Relaxed structures: Rh

In pure Rh, every Rh atom was replaced by Co or Ru. Each began in the structure of Rh, and the atoms and the lattice relaxed within its symmetry.

Rh (R-3m), relaxed in BEEF-vdW (VASP):
{"group": "R-3m", "cell": {"a": 2.726, "c": 20.008}, "sites": [["Rh", "3a", 0, 0, 0], ["Rh", "6c", 0, 0, 0.2228]]}

Co (R-3m), spin-polarized, relaxed in r2SCAN (VASP):
{"group": "R-3m", "cell": {"a": 2.469, "c": 18.15}, "sites": [["Co", "3a", 0, 0, 0], ["Co", "6c", 0, 0, 0.2222]]}

Co (R-3m), spin-polarized, relaxed in BEEF-vdW (VASP):
{"group": "R-3m", "cell": {"a": 2.501, "c": 18.242}, "sites": [["Co", "3a", 0, 0, 0], ["Co", "6c", 0, 0, 0.2219]]}

Ru (R-3m), relaxed in r2SCAN (VASP):
{"group": "R-3m", "cell": {"a": 2.703, "c": 19.324}, "sites": [["Ru", "3a", 0, 0, 0], ["Ru", "6c", 0, 0, 0.2206]]}

Ru (R-3m), relaxed in PBEsol (VASP):
{"group": "R-3m", "cell": {"a": 2.687, "c": 19.222}, "sites": [["Ru", "3a", 0, 0, 0], ["Ru", "6c", 0, 0, 0.2207]]}

Ru (R-3m), relaxed in BEEF-vdW (VASP):
{"group": "R-3m", "cell": {"a": 2.725, "c": 19.497}, "sites": [["Ru", "3a", 0, 0, 0], ["Ru", "6c", 0, 0, 0.2207]]}
